Relaxed structures: Cu5Co3Ni6

In Cu5Co3Ni6, a fraction x of the Co atoms was replaced by Pt. Every composition used one cell of 14 atoms with 3 of these sites, and the atoms and the lattice relaxed.

Cu5Co2PtNi6 (Cm), spin-polarized, relaxed in r2SCAN:
{"group": "Cm", "cell": {"a": 20.863, "b": 2.548, "c": 6.0, "beta": 95.56}, "sites": [["Co", "2a", 0.352, 0, 0.6316], ["Co", "2a", 0.4397, 0.5, 0.5073], ["Cu", "2a", 0.012, 0.5, 0.7969], ["Cu", "2a", 0.1997, 0, 0.0501], ["Cu", "2a", 0.2978, 0.5, 0.9288], ["Cu", "2a", 0.419, 0.5, 0.9246], ["Cu", "2a", 0.4912, 0, 0.2075], ["Ni", "2a", 0.06, 0, 0.4936], ["Ni", "2a", 0.0841, 0, 0.0847], ["Ni", "2a", 0.1285, 0.5, 0.7748], ["Ni", "2a", 0.1497, 0.5, 0.3685], ["Ni", "2a", 0.2204, 0, 0.6528], ["Ni", "2a", 0.3717, 0, 0.2254], ["Pt", "2a", 0.2742, 0.5, 0.3533]]}

Cu5CoPt2Ni6 (Cm), spin-polarized, relaxed in r2SCAN (doubtful):
{"group": "Cm", "cell": {"a": 21.107, "b": 2.595, "c": 6.026, "beta": 95.81}, "sites": [["Co", "2a", 0.1546, 0.5, 0.3577], ["Cu", "2a", 0.0059, 0.5, 0.7997], ["Cu", "2a", 0.0812, 0, 0.0716], ["Cu", "2a", 0.2048, 0, 0.0676], ["Cu", "2a", 0.3003, 0.5, 0.9485], ["Cu", "2a", 0.485, 0, 0.1975], ["Ni", "2a", 0.1324, 0.5, 0.787], ["Ni", "2a", 0.2801, 0.5, 0.3465], ["Ni", "2a", 0.3499, 0, 0.6328], ["Ni", "2a", 0.3701, 0, 0.2252], ["Ni", "2a", 0.4142, 0.5, 0.9178], ["Ni", "2a", 0.4351, 0.5, 0.5081], ["Pt", "2a", 0.0594, 0, 0.4936], ["Pt", "2a", 0.2272, 0, 0.6463]]}

Cu5Pt3Ni6 (Cm), spin-polarized, relaxed in r2SCAN (doubtful):
{"group": "Cm", "cell": {"a": 24.943, "b": 2.634, "c": 5.161, "beta": 95.94}, "sites": [["Cu", "2a", 0.0646, 0, 0.0313], ["Cu", "2a", 0.2214, 0, 0.1086], ["Cu", "2a", 0.2941, 0.5, 0.9081], ["Cu", "2a", 0.4913, 0, 0.2445], ["Cu", "2a", 0.4915, 0, 0.7547], ["Ni", "2a", 0.1433, 0.5, 0.8052], ["Ni", "2a", 0.295, 0.5, 0.3993], ["Ni", "2a", 0.3606, 0, 0.6814], ["Ni", "2a", 0.3607, 0, 0.1877], ["Ni", "2a", 0.4235, 0.5, 0.9646], ["Ni", "2a", 0.4241, 0.5, 0.4662], ["Pt", "2a", 0.0651, 0, 0.5399], ["Pt", "2a", 0.143, 0.5, 0.294], ["Pt", "2a", 0.2218, 0, 0.6144]]}
